Relaxed structures: In3AlO6

In In3AlO6, every In atom was replaced by Sc, Y or Bi. Each began in the structure of In3AlO6, and the atoms and the lattice relaxed within its symmetry.

Sc3AlO6 (R3), relaxed in PBE (VASP):
{"group": "R3", "cell": {"a": 5.238, "c": 13.976}, "sites": [["Al", "3a", 0, 0, 0.1504], ["O", "9b", 0.0053, 0.6341, 0.4176], ["O", "9b", 0.0119, 0.2941, 0.2451], ["Sc", "3a", 0, 0, 0.3614], ["Sc", "3a", 0, 0, 0.6436], ["Sc", "3a", 0, 0, 0.8567]]}

Y3AlO6 (R3), relaxed in PBE (VASP):
{"group": "R3", "cell": {"a": 5.566, "c": 14.408}, "sites": [["Al", "3a", 0, 0, 0.151], ["O", "9b", 0.0229, 0.2861, 0.2412], ["O", "9b", 0.0554, 0.716, 0.7507], ["Y", "3a", 0, 0, 0.3677], ["Y", "3a", 0, 0, 0.6424], ["Y", "3a", 0, 0, 0.8633]]}

Bi3AlO6 (R3), relaxed in PBE (VASP):
{"group": "R3", "cell": {"a": 5.826, "c": 14.929}, "sites": [["Al", "3a", 0, 0, 0.1509], ["Bi", "3a", 0, 0, 0.3614], ["Bi", "3a", 0, 0, 0.6378], ["Bi", "3a", 0, 0, 0.8558], ["O", "9b", 0.0374, 0.2743, 0.2416], ["O", "9b", 0.0818, 0.7366, 0.7564]]}

Sc3AlO6 (R3), held on the lattice of In3AlO6, relaxed in PBE (VASP):
{"group": "R3", "cell": {"a": 5.392, "c": 14.262}, "sites": [["Al", "3a", 0, 0, 0.8501], ["O", "9b", 0.0368, 0.6963, 0.9148], ["O", "9b", 0.0501, 0.3728, 0.4208], ["Sc", "3a", 0, 0, 0.1448], ["Sc", "3a", 0, 0, 0.3577], ["Sc", "3a", 0, 0, 0.6403]]}
